Relaxed structures: K3Ag3Bi2

In K3Ag3Bi2, every K atom was replaced by Rb or Cs. Each began in the structure of K3Ag3Bi2, and the atoms and the lattice relaxed within its symmetry.

K3Ag3Bi2 (P-6m2), unstable to distortion according to a learned potential, relaxed in PBE (our DFT code):
{"group": "P-6m2", "cell": {"a": 5.492, "c": 10.151}, "sites": [["Ag", "1a", 0, 0, 0], ["Ag", "2h", "1/3", "2/3", 0.3628], ["Bi", "1c", "1/3", "2/3", 0], ["Bi", "1f", "2/3", "1/3", 0.5], ["K", "1b", 0, 0, 0.5], ["K", "2i", "2/3", "1/3", 0.17]]}

K3Ag3Bi2 (P-6m2), unstable to distortion according to a learned potential, relaxed in LDA (SIESTA):
{"group": "P-6m2", "cell": {"a": 5.259, "c": 9.377}, "sites": [["Ag", "1a", 0, 0, 0], ["Ag", "2h", "1/3", "2/3", 0.3552], ["Bi", "1c", "1/3", "2/3", 0], ["Bi", "1f", "2/3", "1/3", 0.5], ["K", "1b", 0, 0, 0.5], ["K", "2i", "2/3", "1/3", 0.1641]]}

Rb3Ag3Bi2 (P-6m2), unstable to distortion according to a learned potential, relaxed in PBEsol (VASP):
{"group": "P-6m2", "cell": {"a": 5.519, "c": 10.389}, "sites": [["Ag", "1a", 0, 0, 0], ["Ag", "2h", "1/3", "2/3", 0.3705], ["Bi", "1c", "1/3", "2/3", 0], ["Bi", "1f", "2/3", "1/3", 0.5], ["Rb", "1b", 0, 0, 0.5], ["Rb", "2i", "2/3", "1/3", 0.1694]]}

Rb3Ag3Bi2 (P-6m2), unstable to distortion according to a learned potential, relaxed in PBE (our DFT code):
{"group": "P-6m2", "cell": {"a": 5.644, "c": 10.967}, "sites": [["Ag", "1a", 0, 0, 0], ["Ag", "2h", "1/3", "2/3", 0.3753], ["Bi", "1c", "1/3", "2/3", 0], ["Bi", "1f", "2/3", "1/3", 0.5], ["Rb", "1b", 0, 0, 0.5], ["Rb", "2i", "2/3", "1/3", 0.1735]]}

Rb3Ag3Bi2 (P-6m2), unstable to distortion according to a learned potential, relaxed in LDA (SIESTA):
{"group": "P-6m2", "cell": {"a": 5.415, "c": 9.896}, "sites": [["Ag", "1a", 0, 0, 0], ["Ag", "2h", "1/3", "2/3", 0.3642], ["Bi", "1c", "1/3", "2/3", 0], ["Bi", "1f", "2/3", "1/3", 0.5], ["Rb", "1b", 0, 0, 0.5], ["Rb", "2i", "2/3", "1/3", 0.166]]}

Cs3Ag3Bi2 (P-6m2), unstable to distortion according to a learned potential, relaxed in PBEsol (VASP):
{"group": "P-6m2", "cell": {"a": 5.68, "c": 11.152}, "sites": [["Ag", "1a", 0, 0, 0], ["Ag", "2h", "1/3", "2/3", 0.3805], ["Bi", "1c", "1/3", "2/3", 0], ["Bi", "1f", "2/3", "1/3", 0.5], ["Cs", "1b", 0, 0, 0.5], ["Cs", "2i", "2/3", "1/3", 0.1703]]}

Cs3Ag3Bi2 (P-6m2), unstable to distortion according to a learned potential, relaxed in PBE (our DFT code):
{"group": "P-6m2", "cell": {"a": 5.818, "c": 11.928}, "sites": [["Ag", "1a", 0, 0, 0], ["Ag", "2h", "1/3", "2/3", 0.3866], ["Bi", "1c", "1/3", "2/3", 0], ["Bi", "1f", "2/3", "1/3", 0.5], ["Cs", "1b", 0, 0, 0.5], ["Cs", "2i", "2/3", "1/3", 0.1751]]}

Cs3Ag3Bi2 (P-6m2), unstable to distortion according to a learned potential, relaxed in LDA (SIESTA):
{"group": "P-6m2", "cell": {"a": 5.566, "c": 10.543}, "sites": [["Ag", "1a", 0, 0, 0], ["Ag", "2h", "1/3", "2/3", 0.3736], ["Bi", "1c", "1/3", "2/3", 0], ["Bi", "1f", "2/3", "1/3", 0.5], ["Cs", "1b", 0, 0, 0.5], ["Cs", "2i", "2/3", "1/3", 0.1681]]}

Rb3Ag3Bi2 (P-6m2), held on the lattice of K3Ag3Bi2, relaxed in r2SCAN (our DFT code):
{"group": "P-6m2", "cell": {"a": 5.444, "c": 9.886}, "sites": [["Ag", "1a", 0, 0, 0], ["Ag", "2h", "1/3", "2/3", 0.3604], ["Bi", "1c", "1/3", "2/3", 0], ["Bi", "1f", "2/3", "1/3", 0.5], ["Rb", "1b", 0, 0, 0.5], ["Rb", "2i", "2/3", "1/3", 0.1651]]}

Rb3Ag3Bi2 (P-6m2), held on the lattice of K3Ag3Bi2, relaxed in PBEsol (VASP):
{"group": "P-6m2", "cell": {"a": 5.371, "c": 9.758}, "sites": [["Ag", "1a", 0, 0, 0], ["Ag", "2h", "1/3", "2/3", 0.3598], ["Bi", "1c", "1/3", "2/3", 0], ["Bi", "1f", "2/3", "1/3", 0.5], ["Rb", "1b", 0, 0, 0.5], ["Rb", "2i", "2/3", "1/3", 0.1656]]}

Rb3Ag3Bi2 (P-6m2), held on the lattice of K3Ag3Bi2, relaxed in PBE (our DFT code):
{"group": "P-6m2", "cell": {"a": 5.489, "c": 10.182}, "sites": [["Ag", "1a", 0, 0, 0], ["Ag", "2h", "1/3", "2/3", 0.3632], ["Bi", "1c", "1/3", "2/3", 0], ["Bi", "1f", "2/3", "1/3", 0.5], ["Rb", "1b", 0, 0, 0.5], ["Rb", "2i", "2/3", "1/3", 0.1686]]}

Rb3Ag3Bi2 (P-6m2), held on the lattice of K3Ag3Bi2, relaxed in LDA (SIESTA):
{"group": "P-6m2", "cell": {"a": 5.264, "c": 9.358}, "sites": [["Ag", "1a", 0, 0, 0], ["Ag", "2h", "1/3", "2/3", 0.3543], ["Bi", "1c", "1/3", "2/3", 0], ["Bi", "1f", "2/3", "1/3", 0.5], ["Rb", "1b", 0, 0, 0.5], ["Rb", "2i", "2/3", "1/3", 0.1635]]}
